Relaxed structures: CdMn3Te4

In CdMn3Te4 at 1.5 GPa, every Te atom was replaced by S or Se. Each began in the structure of CdMn3Te4, and the atoms and the lattice relaxed at 1.5 GPa within its symmetry.

CdMn3S4 (P-3m1), at 1.5 GPa, spin-polarized, relaxed in PBE (GPAW):
{"group": "P-3m1", "cell": {"a": 3.637, "c": 12.17}, "sites": [["Cd", "1a", 0, 0, 0], ["Mn", "1b", 0, 0, 0.5], ["Mn", "2c", 0, 0, 0.2621], ["S", "2d", "1/3", "2/3", 0.3812], ["S", "2d", "1/3", "2/3", 0.8591]]}

CdMn3Se4 (P-3m1), at 1.5 GPa, spin-polarized, relaxed in PBE (GPAW):
{"group": "P-3m1", "cell": {"a": 3.842, "c": 12.58}, "sites": [["Cd", "1a", 0, 0, 0], ["Mn", "1b", 0, 0, 0.5], ["Mn", "2c", 0, 0, 0.261], ["Se", "2d", "1/3", "2/3", 0.3806], ["Se", "2d", "1/3", "2/3", 0.8604]]}
